Relaxed structures: ZnSnS2

Sheets with different numbers of (0001) layers were taken from layered ZnSnS2, stacked as in the bulk. Indices refer to the conventional cell of the ordered crystal (R3m). Each sheet stands free in vacuum, and its atoms and in-plane lattice relaxed.

ZnSnS2 (R3m), relaxed in rev-vdW-DF2 (VASP):
{"group": "R3m", "cell": {"a": 3.849, "c": 23.272}, "sites": [["S", "3a", 0, 0, 0.1645], ["S", "3a", 0, 0, 0.3691], ["Sn", "3a", 0, 0, 0.891], ["Zn", "3a", 0, 0, 0.0176]]}

A sheet of ZnSnS2 (R3m), 1 layer, relaxed in rev-vdW-DF2 (VASP):
4
Lattice="3.8405 0 0 -1.9203 3.326 0 0 0 17.7539" pbc="T T F"
S 0 2.217 6.502
Zn 0 0 6.891
Sn 0 0 9.884
S 0 2.217 11.291

A sheet of ZnSnS2 (R3m), 2 layers, relaxed in rev-vdW-DF2 (VASP):
8
Lattice="3.8499 0 0 -1.925 3.3341 0 0 0 25.5244" pbc="T T F"
S 0 2.223 6.511
Zn 0 0 6.892
Sn 0 0 9.881
S 0 2.223 11.281
S 1.925 1.111 14.295
Zn 0 2.223 14.658
Sn 0 2.223 17.649
S 1.925 1.111 19.05

A sheet of ZnSnS2 (R3m), 3 layers, relaxed in rev-vdW-DF2 (VASP):
12
Lattice="3.8538 0 0 -1.9269 3.3375 0 0 0 33.2948" pbc="T T F"
S 0 2.225 6.535
Zn 0 0 6.913
Sn 0 0 9.901
S 0 2.225 11.299
S 1.927 1.113 14.302
Zn 0 2.225 14.659
Sn 0 2.225 17.646
S 1.927 1.113 19.044
S 0 0 22.05
Zn 1.927 1.113 22.402
Sn 1.927 1.113 25.399
S 0 0 26.798

A sheet of ZnSnS2 (R3m), 4 layers, relaxed in rev-vdW-DF2 (VASP):
16
Lattice="3.8552 0 0 -1.9276 3.3387 0 0 0 41.0653" pbc="T T F"
S 0 2.226 6.525
Zn 0 0 6.898
Sn 0 0 9.894
S 0 2.226 11.293
S 1.928 1.113 14.314
Zn 0 2.226 14.669
Sn 0 2.226 17.661
S 1.928 1.113 19.058
S 0 0 22.064
Zn 1.928 1.113 22.417
Sn 1.928 1.113 25.411
S 0 0 26.808
S 0 2.226 29.824
Zn 0 0 30.179
Sn 0 0 33.175
S 0 2.226 34.573
